SrLa2ZnO5 (I4/mcm)

This crystal was modelled from BaLa2ZnO5 (I4/mcm) by replacing Ba by Sr.

Structure relaxed by r2SCAN in our DFT code. Also run on that structure: the hybrid HSE06 (VASP). Relaxed separately: PBEsol (our DFT code) and the machine-learned potential SevenNet-l3i5.

Computing times, on virtual CPUs of a shared AMD EPYC server
Method | k-points | One run
r2SCAN (our DFT code) | 4×4×4 | 46 s on 1 CPU
PBEsol (our DFT code) | 4×4×4 | 24 s on 1 CPU
r2SCAN+D3(BJ)-ATM (our DFT code) | 4×4×4 | 47 s on 2 CPUs
HSEsol (VASP) | 2×2×2 | not given
HSE06 (VASP) | 2×2×2 | not given
HSE06+BSE (VASP) | 5×5×5 | not given
SevenNet-l3i5 | n/a | under 1 s on 1 CPU
One run is the wall time to compute the 18-atom cell from scratch, at fixed geometry with those k-points, plus any analysis of its bands, orbitals and charges, which differs between methods. The time of a method with +BSE in its name includes its semilocal bands and screening, but not the run whose gap it borrows.

The crystal is tetragonal (I4/mcm). Its primitive cell in extended XYZ format, in Å:
18
Lattice="-3.4198 3.4198 5.701 3.4198 -3.4198 5.701 3.4198 3.4198 -5.701" pbc="T T T"
O 0 0 0
O 0 0 5.701
O 4.442 1.022 -1.559
O -1.022 2.398 7.26
O 2.398 1.022 4.142
O 1.022 2.398 1.559
O -1.022 2.398 4.142
O 4.442 1.022 1.559
O 1.022 2.398 -1.559
O 2.398 1.022 7.26
Zn 0 3.42 2.851
Zn 3.42 0 2.851
Sr 0 0 2.851
Sr 0 0 8.552
La 1.184 4.604 0
La 2.236 -1.184 5.701
La 2.236 1.184 0
La 1.184 2.236 5.701

Property | r2SCAN | HSE06 | PBEsol | SevenNet-l3i5
Band gap (eV) | 3.70 | 4.81 | 3.15 | n/a
Formation energy (eV/atom) | −3.044 | n/a | −2.849 | −2.796
Volume per atom (Å³) | 14.82 | n/a | 14.47 | 15.15
Mean static permittivity | 57.9 | n/a | 64.4 | n/a
Bulk modulus (GPa) | n/a | n/a | 113 | 102
Harmonic-mean electron mass (m_e) | 0.906 | n/a | 0.844 | n/a
Harmonic-mean hole mass (m_e) | 1.07 | n/a | 1.00 | n/a
Long-wavelength refractive index | 2.08 | n/a | 2.19 | n/a

In r2SCAN the gap is indirect; the valence edge is mainly O p; the conduction edge is mainly La d.

At 0 K, r2SCAN finds no imaginary vibration at the zone centre.